Crystal record: ZrCuGa (Pnma)

The starting structure is a calculated one from the Alexandria database (agm002268516).

Structure relaxed by r2SCAN in our DFT code. Also run on that structure: the hybrid HSE06 (our DFT code). Relaxed separately: PBEsol (our DFT code) and the machine-learned potential MACE-MPA-0.

Computing times, on virtual CPUs of a shared AMD EPYC server
Method | k-points | One run
r2SCAN (our DFT code) | 5×8×5 | 72 s on 1 CPU
r2SCAN (VASP) | 5×8×5 | not given
PBEsol (our DFT code) | 5×8×5 | 54 s on 1 CPU
r2SCAN+rVV10 (our DFT code) | 5×8×5 | 42 s on 6 CPUs
HSE06 (our DFT code) | 5×8×5 | 54 s on 8 CPUs
MACE-MPA-0 | n/a | under 1 s on 1 CPU
One run is the wall time to compute the 12-atom cell from scratch, at fixed geometry with those k-points, plus any analysis of its bands, orbitals and charges, which differs between methods.

HSE06 tends to make a metal's bands too wide and its moments too large, so a GGA is often nearer to measurement. The density of states is a broadened average over interpolated bands, and can be 20% or more from the value at the Fermi level itself.

The crystal is orthorhombic (Pnma). Its primitive cell in POSCAR format:
ZrCuGa
1.0
6.5271 0 0
0 4.152 0
0 0 7.2409
Cu Ga Zr
4 4 4
Direct
0.8068 0.25 0.419
0.1932 0.75 0.581
0.6932 0.75 0.919
0.3068 0.25 0.081
0.7167 0.25 0.0899
0.2833 0.75 0.9101
0.7833 0.75 0.5899
0.2167 0.25 0.4101
0.502 0.25 0.7157
0.498 0.75 0.2843
0.998 0.75 0.2157
0.002 0.25 0.7843

Property | Method and value
Formation energy (eV/atom) | r2SCAN gives −0.511, PBEsol gives −0.498, MACE-MPA-0 gives −0.468
Volume per atom (Å³) | r2SCAN gives 16.35, PBEsol gives 15.99, MACE-MPA-0 gives 16.73
Bulk modulus (GPa) | PBEsol gives 136, MACE-MPA-0 gives 112
Density of states within 0.4 eV of E_F (states/eV per atom) | r2SCAN gives 0.64, HSE06 gives 0.52, PBEsol gives 0.70
Shear modulus (GPa) | PBEsol gives 73, MACE-MPA-0 gives 58
Debye temperature from elasticity (K) | PBEsol gives 403, MACE-MPA-0 gives 362
Highest phonon at Γ (cm⁻¹) | PBEsol gives 270, MACE-MPA-0 gives 245

It has no band gap in r2SCAN. It has none in HSE06 either.

A sample of this composition has been made, with a cell that fits P63/mmc (Kripyakevich et al., 1967).

At 0 K, PBEsol finds no imaginary vibration at the zone centre.